Relaxed structures: SnHfS2Se2

In SnHfS2Se2, a fraction x of the Se atoms was replaced by Te. Every composition used one cell of 18 atoms with 6 of these sites, and the atoms and the lattice relaxed.

SnHfS2Te2 (P3m1), relaxed in PBE+D3(BJ):
{"group": "P3m1", "cell": {"a": 3.795, "c": 12.591}, "sites": [["Hf", "1b", "1/3", "2/3", 0.8598], ["S", "1b", "1/3", "2/3", 0.2468], ["S", "1c", "2/3", "1/3", 0.7572], ["Sn", "1c", "2/3", "1/3", 0.3616], ["Te", "1a", 0, 0, 0.0102], ["Te", "1a", 0, 0, 0.5144]]}
